Trigonal ZrSn3S5Te3 from first principles

The starting structure is that of SnS2 (P6_3mc), with 3/8 of the S replaced by Te and 1/4 of the Sn replaced by Zr in one ordered arrangement.

r2SCAN+D3(BJ): meta-GGA DFT (VASP), gave the structure
HSE06+D3(BJ): hybrid DFT (VASP), at the r2SCAN+D3(BJ) geometry
rev-vdW-DF2: plane-wave DFT (VASP), relaxed for itself

Computing times, on virtual CPUs of a shared Intel Xeon server
Method | k-points | One run
r2SCAN+D3(BJ) (VASP) | 10×10×2 | not given
r2SCAN+D3(BJ) (GPAW) | 10×10×2 | 19 min on 8 CPUs
rev-vdW-DF2 (VASP) | 10×10×2 | not given
LAK (VASP) | 10×10×2 | not given
TM (VASP) | 10×10×2 | not given
HSE06+D3(BJ) (VASP) | 10×10×2 | not given
One run is the wall time to compute the 12-atom cell from scratch, at fixed geometry with those k-points, plus any analysis of its bands, orbitals and charges, which differs between methods. HSE06+D3(BJ) (VASP) takes its exact exchange from every second k-point along each axis.

The formation energy's elemental references include the S8 molecule. HSE06+D3(BJ) tends to make a metal's bands too wide and its moments too large, so a GGA is often nearer to measurement. The density of states is a broadened average over interpolated bands, and can be 20% or more from the value at the Fermi level itself. The k-mesh alone can make changes of about 3% in the density of states, so its trend here is hardly resolved.

The crystal is trigonal (P3m1). Its primitive cell in extended XYZ format, in Å:
12
Lattice="3.8021 0 0 -1.901 3.2927 0 0 0 25.2014" pbc="T T T"
S 0 2.195 24.944
S 0 2.195 6.24
S 0 0 22.039
S 0 2.195 12.828
S 0 2.195 19.214
Zr 0 0 14.13
Sn 1.901 1.098 7.676
Sn 0 0 1.167
Sn 1.901 1.098 20.634
Te 0 0 9.546
Te 1.901 1.098 3.05
Te 1.901 1.098 16.041

Property | Method and value
Formation energy (eV/atom) | r2SCAN+D3(BJ) gives −0.627, rev-vdW-DF2 gives −0.555
Volume per atom (Å³) | r2SCAN+D3(BJ) gives 26.29, rev-vdW-DF2 gives 26.17
Density of states within 0.4 eV of E_F (states/eV per atom) | r2SCAN+D3(BJ) gives 0.22, HSE06+D3(BJ) gives 0.15, rev-vdW-DF2 gives 0.33

It has no band gap in r2SCAN+D3(BJ). It has none in HSE06+D3(BJ) either.